Relaxed structures: Ga2AlAs3

A uniaxial stress strained Ga2AlAs3 along [100]. Positive strain is tensile. Indices refer to the conventional cell of the ordered crystal (Cm). On the cubic axes of the simpler crystal in which Al and Ga aren't told apart, [100] is of the type <211>. The atoms and the rest of the lattice relaxed, so that the only stress is the imposed one.

Ga2AlAs3 (Cm), relaxed in PBE (GPAW):
{"group": "Cm", "cell": {"a": 21.137, "b": 4.076, "c": 7.046, "beta": 109.42}, "sites": [["Al", "2a", 0.1668, 0, 0.4994], ["Al", "2a", 0.3332, 0.5, 0.4994], ["As", "2a", 0.0416, 0.5, 0.8752], ["As", "2a", 0.0423, 0, 0.3758], ["As", "2a", 0.2081, 0, 0.8732], ["As", "2a", 0.2085, 0.5, 0.3768], ["As", "2a", 0.3746, 0, 0.3762], ["As", "2a", 0.3748, 0.5, 0.8733], ["Ga", "2a", 0.1668, 0.5, 0.0004], ["Ga", "2a", 0.3334, 0, 0.0003], ["Ga", "2a", 0.4999, 0, 0.4997], ["Ga", "2a", 0.4999, 0.5, 0.0004]]}

Ga2AlAs3 (Cm), -0.5% uniaxial strain along [100], relaxed in PBE (GPAW):
{"group": "Cm", "cell": {"a": 21.031, "b": 4.082, "c": 7.043, "beta": 109.21}, "sites": [["Al", "2a", 0.1669, 0, 0.4995], ["Al", "2a", 0.3333, 0.5, 0.4996], ["As", "2a", 0.0415, 0.5, 0.875], ["As", "2a", 0.0422, 0, 0.3756], ["As", "2a", 0.208, 0, 0.8731], ["As", "2a", 0.2084, 0.5, 0.3766], ["As", "2a", 0.3744, 0, 0.3761], ["As", "2a", 0.3747, 0.5, 0.8731], ["Ga", "2a", 0, 0, 0.0005], ["Ga", "2a", 0.1669, 0.5, 0.0005], ["Ga", "2a", 0.3335, 0, 0.0005], ["Ga", "2a", 0.5, 0, 0.4998]]}

Ga2AlAs3 (Cm), -1% uniaxial strain along [100], relaxed in PBE (GPAW):
{"group": "Cm", "cell": {"a": 20.926, "b": 4.088, "c": 7.04, "beta": 109.0}, "sites": [["Al", "2a", 0.1671, 0, 0.4997], ["Al", "2a", 0.3334, 0.5, 0.4998], ["As", "2a", 0.0414, 0.5, 0.8748], ["As", "2a", 0.0421, 0, 0.3755], ["As", "2a", 0.2079, 0, 0.8729], ["As", "2a", 0.2083, 0.5, 0.3763], ["As", "2a", 0.3743, 0, 0.3759], ["As", "2a", 0.3746, 0.5, 0.873], ["Ga", "2a", 0.0001, 0.5, 0.4999], ["Ga", "2a", 0.0001, 0, 0.0007], ["Ga", "2a", 0.167, 0.5, 0.0006], ["Ga", "2a", 0.3336, 0, 0.0007]]}

Ga2AlAs3 (Cm), -1.5% uniaxial strain along [100], relaxed in PBE (GPAW):
{"group": "Cm", "cell": {"a": 20.82, "b": 4.095, "c": 7.036, "beta": 108.79}, "sites": [["Al", "2a", 0.1672, 0, 0.4999], ["Al", "2a", 0.3335, 0.5, 0.5], ["As", "2a", 0.0413, 0.5, 0.8747], ["As", "2a", 0.042, 0, 0.3753], ["As", "2a", 0.2078, 0, 0.8727], ["As", "2a", 0.2082, 0.5, 0.3761], ["As", "2a", 0.3742, 0, 0.3758], ["As", "2a", 0.3745, 0.5, 0.8729], ["Ga", "2a", 0.0002, 0.5, 0.5001], ["Ga", "2a", 0.0003, 0, 0.0009], ["Ga", "2a", 0.1671, 0.5, 0.0007], ["Ga", "2a", 0.3337, 0, 0.0009]]}

Ga2AlAs3 (Cm), -1.5% uniaxial strain along [100], other dimensions held, relaxed in PBE (GPAW):
{"group": "Cm", "cell": {"a": 20.82, "b": 4.076, "c": 7.035, "beta": 109.15}, "sites": [["Al", "2a", 0.1672, 0, 0.4999], ["Al", "2a", 0.3335, 0.5, 0.5], ["As", "2a", 0.0413, 0.5, 0.8747], ["As", "2a", 0.042, 0, 0.3753], ["As", "2a", 0.2078, 0, 0.8727], ["As", "2a", 0.2082, 0.5, 0.3761], ["As", "2a", 0.3742, 0, 0.3757], ["As", "2a", 0.3745, 0.5, 0.8728], ["Ga", "2a", 0.0002, 0.5, 0.5001], ["Ga", "2a", 0.0002, 0, 0.0009], ["Ga", "2a", 0.1671, 0.5, 0.0008], ["Ga", "2a", 0.3337, 0, 0.0009]]}
